Mg3InAlO6 (R3m)

This crystal was built from Zn3InAlO6 (R3m; itself made from Zn3InGaO6 by substitution) by replacing Zn by Mg.

Method
VASP relaxed the cell in PBEsol, with PBE PAW potentials (O, Mg, Al, In_d), a 520 eV cutoff, Gaussian smearing of 0.1 eV. A copy was also relaxed with the machine-learned potential SevenNet-l3i5.

Computing times, on virtual CPUs of a shared server
Method | k-points | One run
PBEsol (VASP) | 11×11×11 | 2 min on 6 CPUs
SevenNet-l3i5 | n/a | 1 s on 1 CPU
One run is the wall time to compute the 11-atom cell from scratch, at fixed geometry with those k-points, plus any analysis of its bands, orbitals and charges, which differs between methods.

Structure
data_Mg3InAlO6
_symmetry_space_group_name_H-M 'R3m'
_symmetry_Int_Tables_number 160
_cell_length_a 3.287
_cell_length_b 3.287
_cell_length_c 40.49
_cell_angle_alpha 90
_cell_angle_beta 90
_cell_angle_gamma 120
loop_
_atom_site_label
_atom_site_fract_x
_atom_site_fract_y
_atom_site_fract_z
O1 0 0 0.0886
O2 0 0 0.9084
O3 0 0 0.8171
O4 0 0 0.196
O5 0 0 0.304
O6 0 0 0.6917
Al1 0 0 0.8629
Mg1 0 0 0.7403
Mg2 0 0 0.2557
Mg3 0 0 0.1372
In1 0 0 0.9981

Al has 5 O at 1.84 to 1.90 Å; In has 6 O at 2.19 to 2.20 Å.

Stability
At 0 K, SevenNet-l3i5 finds no imaginary vibration in a supercell of 44 atoms.

Properties
Band gap (eV): PBEsol gives 2.62
Formation energy (eV/atom): PBEsol gives −2.589, SevenNet-l3i5 gives −2.496
Volume per atom (Å³): PBEsol gives 11.48, SevenNet-l3i5 gives 11.82
Bulk modulus (GPa): SevenNet-l3i5 gives 132
Harmonic-mean electron mass (m_e): PBEsol gives 0.329

In PBEsol the gap is nearly direct; the valence edge is mainly O p.